Relaxed structures: ZrPtSi2

One point defect at a time was put into ZrPtSi2: Zr vacancy; Pt vacancy; Zr-on-Pt antisite. The perfect cell has 32 atoms. Its lattice was held, and the atoms relaxed.

A neutral Zr vacancy in ZrPtSi2 (Pmma), 32-atom cell, relaxed in LDA (VASP):
{"group": "C2/m", "cell": {"a": 9.526, "b": 14.546, "c": 8.746, "beta": 123.0}, "sites": [["Pt", "4g", 0, 0.133, 0], ["Pt", "4g", 0, 0.3996, 0], ["Pt", "8j", 0.2359, 0.1206, 0.5028], ["Si", "4i", 0.1434, 0, 0.2586], ["Si", "4i", 0.2179, 0.5, 0.2675], ["Si", "8j", 0.0368, 0.3776, 0.7497], ["Si", "8j", 0.0584, 0.119, 0.739], ["Si", "8j", 0.1489, 0.25, 0.2504], ["Zr", "2d", 0, 0.5, 0.5], ["Zr", "4e", 0.25, 0.25, 0], ["Zr", "4h", 0, 0.2567, 0.5], ["Zr", "4i", 0.2313, 0, 0.0095]]}

A neutral Pt vacancy in ZrPtSi2 (Pmma), 32-atom cell, relaxed in LDA (VASP):
{"group": "C2/m", "cell": {"a": 9.526, "b": 14.546, "c": 8.746, "beta": 123.0}, "sites": [["Pt", "2b", 0, 0.5, 0], ["Pt", "4f", 0.25, 0.25, 0.5], ["Pt", "4g", 0, 0.2485, 0], ["Pt", "4i", 0.2413, 0.5, 0.4891], ["Si", "4i", 0.0246, 0, 0.7605], ["Si", "4i", 0.0566, 0.5, 0.758], ["Si", "8j", 0.049, 0.2515, 0.748], ["Si", "8j", 0.1542, 0.1313, 0.2571], ["Si", "8j", 0.1548, 0.3744, 0.2462], ["Zr", "4h", 0, 0.1205, 0.5], ["Zr", "4h", 0, 0.3762, 0.5], ["Zr", "8j", 0.2433, 0.1252, 0.9968]]}

A neutral Zr-on-Pt antisite in ZrPtSi2 (Pmma), 32-atom cell, relaxed in LDA (VASP):
{"group": "C2/m", "cell": {"a": 9.526, "b": 14.546, "c": 8.746, "beta": 123.0}, "sites": [["Pt", "2b", 0, 0.5, 0], ["Pt", "4f", 0.25, 0.25, 0.5], ["Pt", "4g", 0, 0.2194, 0], ["Pt", "4i", 0.2167, 0, 0.4388], ["Si", "4i", 0.0906, 0, 0.753], ["Si", "4i", 0.154, 0.5, 0.7597], ["Si", "8j", 0.0433, 0.2486, 0.7513], ["Si", "8j", 0.1487, 0.397, 0.2833], ["Si", "8j", 0.1826, 0.137, 0.2592], ["Zr", "2a", 0, 0, 0], ["Zr", "4h", 0, 0.1265, 0.5], ["Zr", "4h", 0, 0.3762, 0.5], ["Zr", "8j", 0.2169, 0.3704, 0.0073]]}
